Relaxed structures: CdSnSb2

In strained CdSnSb2, one Cd atom in 8 was replaced by Al or Au. All runs used one cell of 32 atoms, in which the atoms and the lattice normal to the strained plane relaxed.

CdSnSb2 (I-42d), under +0.75% of biaxial strain in the (001) plane, relaxed in PBEsol (VASP):
{"group": "I-42d", "cell": {"a": 6.545, "c": 12.769}, "sites": [["Cd", "4a", 0, 0, 0], ["Sb", "8d", 0.2466, 0.75, 0.125], ["Sn", "4b", 0, 0, 0.5]]}

Al substituting for Cd in CdSnSb2 (I-42d), under +0.75% of biaxial strain in the (001) plane, 1 in 8, relaxed in PBEsol (VASP):
{"group": "I-4", "cell": {"a": 9.256, "c": 25.542}, "sites": [["Al", "2a", 0, 0, 0], ["Cd", "2b", 0, 0, 0.5], ["Cd", "2c", 0, 0.5, 0.25], ["Cd", "2d", 0, 0.5, 0.75], ["Cd", "8g", 0.2466, 0.7524, 0.1247], ["Sb", "8g", 0.0009, 0.7436, 0.6854], ["Sb", "8g", 0.0015, 0.2419, 0.9399], ["Sb", "8g", 0.0022, 0.2466, 0.4366], ["Sb", "8g", 0.0033, 0.7503, 0.1892], ["Sn", "4e", 0, 0, 0.2534], ["Sn", "4f", 0, 0.5, 0.0024], ["Sn", "8g", 0.2447, 0.2492, 0.1249]]}

Au substituting for Cd in CdSnSb2 (I-42d), under +0.75% of biaxial strain in the (001) plane, 1 in 8, relaxed in PBEsol (VASP):
{"group": "I-4", "cell": {"a": 9.256, "c": 25.484}, "sites": [["Au", "2a", 0, 0, 0], ["Cd", "2b", 0, 0, 0.5], ["Cd", "2c", 0, 0.5, 0.25], ["Cd", "2d", 0, 0.5, 0.75], ["Cd", "8g", 0.2496, 0.7497, 0.6242], ["Sb", "8g", 0.0007, 0.7509, 0.4375], ["Sb", "8g", 0.0012, 0.7471, 0.6869], ["Sb", "8g", 0.0026, 0.7486, 0.1874], ["Sb", "8g", 0.0049, 0.2373, 0.9404], ["Sn", "4e", 0, 0, 0.2506], ["Sn", "4f", 0, 0.5, 0.5007], ["Sn", "8g", 0.2449, 0.7517, 0.8758]]}
